Relaxed structures: NbRuIrCo

In NbRuIrCo, every Co atom was replaced by Cu or Mo. Each began in the structure of NbRuIrCo, and the atoms and the lattice relaxed within its symmetry.

NbRuIrCo (Pmmm), relaxed in r2SCAN (VASP):
{"group": "Pmmm", "cell": {"a": 3.767, "b": 3.796, "c": 3.856}, "sites": [["Co", "1g", 0, 0.5, 0.5], ["Ir", "1d", 0.5, 0, 0.5], ["Nb", "1a", 0, 0, 0], ["Ru", "1f", 0.5, 0.5, 0]]}

NbRuIrCo (Pmmm), relaxed in vdW-DF3-opt2 (Quantum ESPRESSO):
{"group": "Pmmm", "cell": {"a": 3.773, "b": 3.788, "c": 3.848}, "sites": [["Co", "1g", 0, 0.5, 0.5], ["Ir", "1d", 0.5, 0, 0.5], ["Nb", "1a", 0, 0, 0], ["Ru", "1f", 0.5, 0.5, 0]]}

NbRuIrCu (Pmmm), relaxed in vdW-DF3-opt2 (Quantum ESPRESSO):
{"group": "Pmmm", "cell": {"a": 3.64, "b": 3.903, "c": 3.986}, "sites": [["Cu", "1g", 0, 0.5, 0.5], ["Ir", "1d", 0.5, 0, 0.5], ["Nb", "1a", 0, 0, 0], ["Ru", "1f", 0.5, 0.5, 0]]}

NbRuIrMo (Pmmm), unstable to distortion according to a learned potential, relaxed in PBEsol (VASP):
{"group": "Pmmm", "cell": {"a": 3.831, "b": 3.944, "c": 3.958}, "sites": [["Ir", "1f", 0.5, 0.5, 0], ["Mo", "1g", 0, 0.5, 0.5], ["Nb", "1a", 0, 0, 0], ["Ru", "1d", 0.5, 0, 0.5]]}

NbRuIrMo (Pmmm), unstable to distortion according to a learned potential, relaxed in vdW-DF3-opt2 (Quantum ESPRESSO):
{"group": "Pmmm", "cell": {"a": 3.842, "b": 3.964, "c": 3.982}, "sites": [["Ir", "1f", 0.5, 0.5, 0], ["Mo", "1g", 0, 0.5, 0.5], ["Nb", "1a", 0, 0, 0], ["Ru", "1d", 0.5, 0, 0.5]]}

NbRuIrMo (Pmmm), held on the lattice of NbRuIrCo, relaxed in r2SCAN (VASP):
{"group": "Pmmm", "cell": {"a": 3.767, "b": 3.796, "c": 3.856}, "sites": [["Ir", "1d", 0.5, 0, 0.5], ["Mo", "1g", 0, 0.5, 0.5], ["Nb", "1a", 0, 0, 0], ["Ru", "1f", 0.5, 0.5, 0]]}

NbRuIrMo (Pmmm), held on the lattice of NbRuIrCo, relaxed in PBEsol (VASP):
{"group": "Pmmm", "cell": {"a": 3.758, "b": 3.768, "c": 3.827}, "sites": [["Ir", "1d", 0.5, 0, 0.5], ["Mo", "1g", 0, 0.5, 0.5], ["Nb", "1a", 0, 0, 0], ["Ru", "1f", 0.5, 0.5, 0]]}

NbRuIrMo (Pmmm), held on the lattice of NbRuIrCo, relaxed in vdW-DF3-opt2 (Quantum ESPRESSO):
{"group": "Pmmm", "cell": {"a": 3.773, "b": 3.788, "c": 3.848}, "sites": [["Ir", "1d", 0.5, 0, 0.5], ["Mo", "1g", 0, 0.5, 0.5], ["Nb", "1a", 0, 0, 0], ["Ru", "1f", 0.5, 0.5, 0]]}
